Relaxed structures: Sr3AlO

One point defect at a time was put into Sr3AlO: O vacancy; Sr vacancy. The perfect cell has 40 atoms. Its lattice was held, and the atoms relaxed.

A neutral O vacancy in Sr3AlO (Pm-3m), 40-atom cell, relaxed in r2SCAN (VASP):
{"group": "Pm-3m", "cell": {"a": 10.349}, "sites": [["Al", "8g", 0.2488, 0.2488, 0.2488], ["O", "1b", 0.5, 0.5, 0.5], ["O", "3c", 0, 0.5, 0.5], ["O", "3d", 0, 0, 0.5], ["Sr", "6e", 0, 0, 0.263], ["Sr", "6f", 0.2506, 0.5, 0.5], ["Sr", "12h", 0, 0.2526, 0.5]]}

A neutral O vacancy in Sr3AlO (Pm-3m), 40-atom cell, relaxed in PBEsol (VASP):
{"group": "Pm-3m", "cell": {"a": 10.24}, "sites": [["Al", "8g", 0.2488, 0.2488, 0.2488], ["O", "1b", 0.5, 0.5, 0.5], ["O", "3c", 0, 0.5, 0.5], ["O", "3d", 0, 0, 0.5], ["Sr", "6e", 0, 0, 0.2622], ["Sr", "6f", 0.2506, 0.5, 0.5], ["Sr", "12h", 0, 0.2525, 0.5]]}

A neutral O vacancy in Sr3AlO (Pm-3m), 40-atom cell, relaxed in OFR2 (VASP):
{"group": "Pm-3m", "cell": {"a": 10.277}, "sites": [["Al", "8g", 0.2484, 0.2484, 0.2484], ["O", "1b", 0.5, 0.5, 0.5], ["O", "3c", 0, 0.5, 0.5], ["O", "3d", 0, 0, 0.5], ["Sr", "6e", 0, 0, 0.2623], ["Sr", "6f", 0.2505, 0.5, 0.5], ["Sr", "12h", 0, 0.2525, 0.5]]}

A neutral O vacancy in Sr3AlO (Pm-3m), 40-atom cell, relaxed in optB88-vdW (SIESTA):
{"group": "Pm-3m", "cell": {"a": 10.314}, "sites": [["Al", "8g", 0.2488, 0.2488, 0.2488], ["O", "1b", 0.5, 0.5, 0.5], ["O", "3c", 0, 0.5, 0.5], ["O", "3d", 0, 0, 0.5], ["Sr", "6e", 0, 0, 0.26], ["Sr", "6f", 0.2504, 0.5, 0.5], ["Sr", "12h", 0, 0.252, 0.5]]}

A neutral Sr vacancy in Sr3AlO (Pm-3m), 40-atom cell, relaxed in r2SCAN (VASP):
{"group": "P4/mmm", "cell": {"a": 10.349, "c": 10.349}, "sites": [["Al", "4j", 0.258, 0.258, 0], ["Al", "4k", 0.2497, 0.2497, 0.5], ["O", "2g", 0, 0, 0.2652], ["O", "2h", 0.5, 0.5, 0.2511], ["O", "4i", 0, 0.5, 0.2477], ["Sr", "1b", 0, 0, 0.5], ["Sr", "1c", 0.5, 0.5, 0], ["Sr", "1d", 0.5, 0.5, 0.5], ["Sr", "2e", 0, 0.5, 0.5], ["Sr", "2f", 0, 0.5, 0], ["Sr", "8s", 0, 0.2406, 0.2332], ["Sr", "8t", 0.2476, 0.5, 0.2518]]}

A neutral Sr vacancy in Sr3AlO (Pm-3m), 40-atom cell, relaxed in PBEsol (VASP):
{"group": "P4/mmm", "cell": {"a": 10.24, "c": 10.24}, "sites": [["Al", "4j", 0.2589, 0.2589, 0], ["Al", "4k", 0.2492, 0.2492, 0.5], ["O", "2g", 0, 0, 0.2642], ["O", "2h", 0.5, 0.5, 0.2515], ["O", "4i", 0, 0.5, 0.2478], ["Sr", "1b", 0, 0, 0.5], ["Sr", "1c", 0.5, 0.5, 0], ["Sr", "1d", 0.5, 0.5, 0.5], ["Sr", "2e", 0, 0.5, 0.5], ["Sr", "2f", 0, 0.5, 0], ["Sr", "8s", 0, 0.2409, 0.2326], ["Sr", "8t", 0.248, 0.5, 0.252]]}

A neutral Sr vacancy in Sr3AlO (Pm-3m), 40-atom cell, relaxed in OFR2 (VASP):
{"group": "P4/mmm", "cell": {"a": 10.277, "c": 10.277}, "sites": [["Al", "4j", 0.2582, 0.2582, 0], ["Al", "4k", 0.249, 0.249, 0.5], ["O", "2g", 0, 0, 0.2645], ["O", "2h", 0.5, 0.5, 0.2515], ["O", "4i", 0, 0.5, 0.2476], ["Sr", "1b", 0, 0, 0.5], ["Sr", "1c", 0.5, 0.5, 0], ["Sr", "1d", 0.5, 0.5, 0.5], ["Sr", "2e", 0, 0.5, 0.5], ["Sr", "2f", 0, 0.5, 0], ["Sr", "8s", 0, 0.2406, 0.2324], ["Sr", "8t", 0.2475, 0.5, 0.252]]}

A neutral Sr vacancy in Sr3AlO (Pm-3m), 40-atom cell, relaxed in optB88-vdW (SIESTA):
{"group": "P4/mmm", "cell": {"a": 10.314, "c": 10.314}, "sites": [["Al", "4j", 0.2585, 0.2585, 0], ["Al", "4k", 0.2494, 0.2494, 0.5], ["O", "2g", 0, 0, 0.2627], ["O", "2h", 0.5, 0.5, 0.2516], ["O", "4i", 0, 0.5, 0.2479], ["Sr", "1b", 0, 0, 0.5], ["Sr", "1c", 0.5, 0.5, 0], ["Sr", "1d", 0.5, 0.5, 0.5], ["Sr", "2e", 0, 0.5, 0.5], ["Sr", "2f", 0, 0.5, 0], ["Sr", "8s", 0, 0.2414, 0.2325], ["Sr", "8t", 0.2483, 0.5, 0.2518]]}
